Relaxed structures: CdZnTe2

The amount of Li in strained CdZnTe2 was varied, by putting it in place of one Cd atom in cells of 36 and 16 atoms. In each cell the atoms and the lattice normal to the strained plane relaxed.

CdZnTe2 (P3m1), under -0.5% of biaxial strain in the (0001) plane, relaxed in PBE (VASP):
{"group": "P3m1", "cell": {"a": 4.474, "c": 7.503}, "sites": [["Cd", "1c", "2/3", "1/3", 0.5065], ["Te", "1b", "1/3", "2/3", 0.3569], ["Te", "1c", "2/3", "1/3", 0.887], ["Zn", "1b", "1/3", "2/3", 0.9996]]}

Li substituting for Cd in CdZnTe2 (P3m1), under -0.5% of biaxial strain in the (0001) plane, 11.1% Li, spin-polarized, relaxed in PBE (VASP):
{"group": "R3m", "cell": {"a": 13.421, "c": 22.423}, "sites": [["Cd", "3a", 0, 0, 0.053], ["Cd", "3a", 0, 0, 0.3872], ["Cd", "18c", 0.0061, 0.3367, 0.3877], ["Li", "3a", 0, 0, 0.7168], ["Te", "3a", 0, 0, 0.2598], ["Te", "3a", 0, 0, 0.5954], ["Te", "3a", 0, 0, 0.9267], ["Te", "9b", 0.2094, 0.1047, 0.7695], ["Te", "9b", 0.2216, 0.4432, 0.1025], ["Te", "9b", 0.2219, 0.4439, 0.7701], ["Te", "18c", 0.0011, 0.3342, 0.2601], ["Zn", "9b", 0.2173, 0.1087, 0.5554], ["Zn", "9b", 0.2216, 0.4432, 0.5544], ["Zn", "9b", 0.2217, 0.4435, 0.8897]]}

Li substituting for Cd in CdZnTe2 (P3m1), under -0.5% of biaxial strain in the (0001) plane, 25% Li, relaxed in PBE (VASP):
16
Lattice="2.2357 -3.8748 -7.444 -2.2378 3.8736 -7.444 4.4735 7.7484 0.0012" pbc="T T T"
Te -0.109 2.52 -12.238
Te 2.231 6.592 -12.204
Cd 2.23 1.366 -11.165
Cd 4.408 5.128 -11.171
Te 2.235 1.304 -8.292
Te 0.01 5.158 -8.292
Te 4.461 5.158 -8.304
Te 2.231 9.036 -8.312
Zn 2.239 -1.29 -7.461
Zn -0.042 2.558 -7.441
Zn 4.507 2.556 -7.415
Zn 2.231 6.499 -7.415
Te 0.003 2.584 -4.76
Te 2.352 6.386 -4.76
Cd 2.299 1.249 -3.721
Li 4.486 5.173 -3.59
